Trigonal Ba4SrAl9 from first principles

Ba4SrAl9 was modelled from Sr5Al9 (R-3m) by replacing 80% of the Sr by Ba in an ordered pattern.

Method
The geometry is from PBE (GPAW, 450 eV cutoff) under symmetry constraints. Values from the machine-learned potential PET-MAD-S 1.6 follow a separate relaxation.

Computing times, on virtual CPUs of a shared server
Method | k-points | One run
PBE (GPAW) | 6×6×6 | 5.1 min on 8 CPUs
PET-MAD-S 1.6 | n/a | under 1 s on 1 CPU
One run is the wall time to compute the 14-atom cell from scratch, at fixed geometry with those k-points, plus any analysis of its bands, orbitals and charges, which differs between methods.

The density of states is a broadened average over interpolated bands, and can be 20% or more from the value at the Fermi level itself.

Structure
data_Ba4SrAl9
_symmetry_space_group_name_H-M 'R3m'
_symmetry_Int_Tables_number 160
_cell_length_a 6.027
_cell_length_b 6.027
_cell_length_c 36.717
_cell_angle_alpha 90
_cell_angle_beta 90
_cell_angle_gamma 120
loop_
_atom_site_label
_atom_site_fract_x
_atom_site_fract_y
_atom_site_fract_z
Al1 0 0 0.0006
Al2 0 0 0.8793
Al3 0 0 0.1205
Al4 0.0078 0.5039 0.2687
Al5 0.1721 0.3441 0.0646
Ba1 0 0 0.4998
Ba2 0 0 0.7825
Ba3 0 0 0.2171
Ba4 0 0 0.6835
Sr1 0 0 0.3168

Stability
At 0 K, PET-MAD-S 1.6 finds no imaginary vibration in a supercell of 56 atoms. Its PBE energy of mixing from Sr5Al9 and Ba5Al9 in the R-3m structure is −4 meV/atom.

Properties
Property | Method and value
Formation energy (eV/atom) | PBE gives −0.239, PET-MAD-S 1.6 gives −0.298
Volume per atom (Å³) | PBE gives 27.50, PET-MAD-S 1.6 gives 27.30
Bulk modulus (GPa) | PET-MAD-S 1.6 gives 39
Density of states within 0.4 eV of E_F (states/eV per atom) | PBE gives 0.49

It has no band gap in PBE.